Relaxed structures: CoPd

In CoPd, every Pd atom was replaced by Cu, Ag or Pt. Each began in the structure of CoPd, and the atoms and the lattice relaxed within its symmetry.

CoPd (P63/mmc), spin-polarized, relaxed in LDA (GPAW):
{"group": "P6_3/mmc", "cell": {"a": 2.624, "c": 8.327}, "sites": [["Co", "2a", 0, 0, 0], ["Pd", "2c", "1/3", "2/3", 0.25]]}

CoPd (P63/mmc), spin-polarized, relaxed in r2SCAN (VASP):
{"group": "P6_3/mmc", "cell": {"a": 2.667, "c": 8.519}, "sites": [["Co", "2a", 0, 0, 0], ["Pd", "2c", "1/3", "2/3", 0.25]]}

CoCu (P63/mmc), spin-polarized, relaxed in LDA (GPAW):
{"group": "P6_3/mmc", "cell": {"a": 2.432, "c": 8.207}, "sites": [["Co", "2a", 0, 0, 0], ["Cu", "2c", "1/3", "2/3", 0.25]]}

CoAg (P63/mmc), spin-polarized, relaxed in PBEsol (VASP):
{"group": "P6_3/mmc", "cell": {"a": 2.67, "c": 8.918}, "sites": [["Ag", "2c", "1/3", "2/3", 0.25], ["Co", "2a", 0, 0, 0]]}

CoAg (P63/mmc), spin-polarized, relaxed in r2SCAN (VASP):
{"group": "P6_3/mmc", "cell": {"a": 2.69, "c": 9.185}, "sites": [["Ag", "2c", "1/3", "2/3", 0.25], ["Co", "2a", 0, 0, 0]]}

CoPt (P63/mmc), spin-polarized, relaxed in LDA (GPAW):
{"group": "P6_3/mmc", "cell": {"a": 2.653, "c": 8.368}, "sites": [["Co", "2a", 0, 0, 0], ["Pt", "2c", "1/3", "2/3", 0.25]]}

CoPt (P63/mmc), spin-polarized, relaxed in r2SCAN (VASP):
{"group": "P6_3/mmc", "cell": {"a": 2.697, "c": 8.514}, "sites": [["Co", "2a", 0, 0, 0], ["Pt", "2c", "1/3", "2/3", 0.25]]}

CoAg (P63/mmc), held on the lattice of CoPd, spin-polarized, relaxed in PBEsol (VASP):
{"group": "P6_3/mmc", "cell": {"a": 2.647, "c": 8.41}, "sites": [["Ag", "2c", "1/3", "2/3", 0.25], ["Co", "2a", 0, 0, 0]]}

CoAg (P63/mmc), held on the lattice of CoPd, spin-polarized, relaxed in LDA (GPAW):
{"group": "P6_3/mmc", "cell": {"a": 2.624, "c": 8.327}, "sites": [["Ag", "2c", "1/3", "2/3", 0.25], ["Co", "2a", 0, 0, 0]]}

CoAg (P63/mmc), held on the lattice of CoPd, spin-polarized, relaxed in r2SCAN (VASP):
{"group": "P6_3/mmc", "cell": {"a": 2.667, "c": 8.519}, "sites": [["Ag", "2c", "1/3", "2/3", 0.25], ["Co", "2a", 0, 0, 0]]}
